Relaxed structures: Ba3Hf2O7

Biaxial strain was applied to Ba3Hf2O7 in the (100) plane. Positive strain is tensile. Indices refer to the conventional cell of the ordered crystal (I4/mmm). The atoms and the rest of the lattice relaxed, so that the only stress is the imposed one.

Ba3Hf2O7 (I4/mmm), relaxed in r2SCAN:
{"group": "I4/mmm", "cell": {"a": 4.174, "c": 21.812}, "sites": [["Ba", "2a", 0, 0, 0], ["Ba", "4e", 0, 0, 0.1861], ["Hf", "4e", 0, 0, 0.4032], ["O", "2b", 0, 0, 0.5], ["O", "4e", 0, 0, 0.3078], ["O", "8g", 0, 0.5, 0.0959]]}

Ba3Hf2O7 (I4/mmm), relaxed in PBEsol:
{"group": "I4/mmm", "cell": {"a": 4.154, "c": 21.621}, "sites": [["Ba", "2a", 0, 0, 0], ["Ba", "4e", 0, 0, 0.186], ["Hf", "4e", 0, 0, 0.4028], ["O", "2b", 0, 0, 0.5], ["O", "4e", 0, 0, 0.3068], ["O", "8g", 0, 0.5, 0.0961]]}

Ba3Hf2O7 (I4/mmm), relaxed in r2SCAN+D3(BJ)-ATM:
{"group": "I4/mmm", "cell": {"a": 4.165, "c": 21.761}, "sites": [["Ba", "2a", 0, 0, 0], ["Ba", "4e", 0, 0, 0.1862], ["Hf", "4e", 0, 0, 0.4031], ["O", "2b", 0, 0, 0.5], ["O", "4e", 0, 0, 0.3076], ["O", "8g", 0, 0.5, 0.0959]]}

Ba3Hf2O7 (I4/mmm), -1.5% biaxial strain in the (100) plane, relaxed in r2SCAN:
{"group": "Immm", "cell": {"a": 4.111, "b": 4.208, "c": 21.487}, "sites": [["Ba", "2b", 0, 0.5, 0.5], ["Ba", "4j", 0, 0.5, 0.3137], ["Hf", "4j", 0, 0.5, 0.0972], ["O", "2d", 0, 0.5, 0], ["O", "4i", 0, 0, 0.0961], ["O", "4i", 0, 0, 0.4041], ["O", "4j", 0, 0.5, 0.1933]]}

Ba3Hf2O7 (I4/mmm), -1.5% biaxial strain in the (100) plane, relaxed in PBEsol:
{"group": "Immm", "cell": {"a": 4.092, "b": 4.187, "c": 21.296}, "sites": [["Ba", "2a", 0, 0, 0], ["Ba", "4i", 0, 0, 0.1861], ["Hf", "4i", 0, 0, 0.4024], ["O", "2c", 0, 0, 0.5], ["O", "4i", 0, 0, 0.3057], ["O", "4j", 0, 0.5, 0.0961], ["O", "4j", 0, 0.5, 0.4038]]}

Ba3Hf2O7 (I4/mmm), -0.75% biaxial strain in the (100) plane, relaxed in r2SCAN:
{"group": "Immm", "cell": {"a": 4.143, "b": 4.19, "c": 21.651}, "sites": [["Ba", "2a", 0, 0, 0], ["Ba", "4i", 0, 0, 0.1863], ["Hf", "4i", 0, 0, 0.403], ["O", "2c", 0, 0, 0.5], ["O", "4i", 0, 0, 0.3072], ["O", "4j", 0, 0.5, 0.0959], ["O", "4j", 0, 0.5, 0.404]]}

Ba3Hf2O7 (I4/mmm), -0.75% biaxial strain in the (100) plane, relaxed in PBEsol:
{"group": "Immm", "cell": {"a": 4.123, "b": 4.17, "c": 21.458}, "sites": [["Ba", "2b", 0, 0.5, 0.5], ["Ba", "4j", 0, 0.5, 0.3139], ["Hf", "4j", 0, 0.5, 0.0974], ["O", "2d", 0, 0.5, 0], ["O", "4i", 0, 0, 0.0962], ["O", "4i", 0, 0, 0.4039], ["O", "4j", 0, 0.5, 0.1938]]}

Ba3Hf2O7 (I4/mmm), +0.75% biaxial strain in the (100) plane, relaxed in r2SCAN:
{"group": "Immm", "cell": {"a": 4.158, "b": 4.205, "c": 21.978}, "sites": [["Ba", "2a", 0, 0, 0], ["Ba", "4i", 0, 0, 0.1859], ["Hf", "4i", 0, 0, 0.4034], ["O", "2c", 0, 0, 0.5], ["O", "4i", 0, 0, 0.3085], ["O", "4j", 0, 0.5, 0.0957], ["O", "4j", 0, 0.5, 0.4042]]}

Ba3Hf2O7 (I4/mmm), +0.75% biaxial strain in the (100) plane, relaxed in PBEsol:
{"group": "Immm", "cell": {"a": 4.139, "b": 4.185, "c": 21.783}, "sites": [["Ba", "2a", 0, 0, 0], ["Ba", "4i", 0, 0, 0.1859], ["Hf", "4i", 0, 0, 0.403], ["O", "2c", 0, 0, 0.5], ["O", "4i", 0, 0, 0.3075], ["O", "4j", 0, 0.5, 0.0959], ["O", "4j", 0, 0.5, 0.404]]}

Ba3Hf2O7 (I4/mmm), +1.5% biaxial strain in the (100) plane, relaxed in r2SCAN:
{"group": "Immm", "cell": {"a": 4.144, "b": 4.236, "c": 22.142}, "sites": [["Ba", "2b", 0, 0.5, 0.5], ["Ba", "4j", 0, 0.5, 0.3144], ["Hf", "4j", 0, 0.5, 0.0964], ["O", "2d", 0, 0.5, 0], ["O", "4i", 0, 0, 0.0957], ["O", "4i", 0, 0, 0.4045], ["O", "4j", 0, 0.5, 0.1908]]}

Ba3Hf2O7 (I4/mmm), +1.5% biaxial strain in the (100) plane, relaxed in PBEsol:
{"group": "Immm", "cell": {"a": 4.125, "b": 4.217, "c": 21.945}, "sites": [["Ba", "2b", 0, 0.5, 0.5], ["Ba", "4j", 0, 0.5, 0.3144], ["Hf", "4j", 0, 0.5, 0.0968], ["O", "2d", 0, 0.5, 0], ["O", "4i", 0, 0, 0.096], ["O", "4i", 0, 0, 0.4042], ["O", "4j", 0, 0.5, 0.1919]]}

Ba3Hf2O7 (I4/mmm), +1.5% biaxial strain in the (100) plane, relaxed in r2SCAN+D3(BJ)-ATM:
{"group": "Immm", "cell": {"a": 4.136, "b": 4.228, "c": 22.087}, "sites": [["Ba", "2a", 0, 0, 0], ["Ba", "4i", 0, 0, 0.1858], ["Hf", "4i", 0, 0, 0.4036], ["O", "2c", 0, 0, 0.5], ["O", "4i", 0, 0, 0.3089], ["O", "4j", 0, 0.5, 0.0955], ["O", "4j", 0, 0.5, 0.4043]]}

Ba3Hf2O7 (I4/mmm), +1.5% biaxial strain in the (100) plane, other dimensions held, relaxed in r2SCAN:
{"group": "Immm", "cell": {"a": 4.174, "b": 4.236, "c": 22.142}, "sites": [["Ba", "2a", 0, 0, 0], ["Ba", "4i", 0, 0, 0.1854], ["Hf", "4i", 0, 0, 0.4036], ["O", "2c", 0, 0, 0.5], ["O", "4i", 0, 0, 0.3093], ["O", "4j", 0, 0.5, 0.0955], ["O", "4j", 0, 0.5, 0.4044]]}

Ba3Hf2O7 (I4/mmm), +1.5% biaxial strain in the (100) plane, other dimensions held, relaxed in PBEsol:
{"group": "Immm", "cell": {"a": 4.154, "b": 4.217, "c": 21.945}, "sites": [["Ba", "2a", 0, 0, 0], ["Ba", "4i", 0, 0, 0.1855], ["Hf", "4i", 0, 0, 0.4032], ["O", "2c", 0, 0, 0.5], ["O", "4i", 0, 0, 0.3082], ["O", "4j", 0, 0.5, 0.0958], ["O", "4j", 0, 0.5, 0.4041]]}
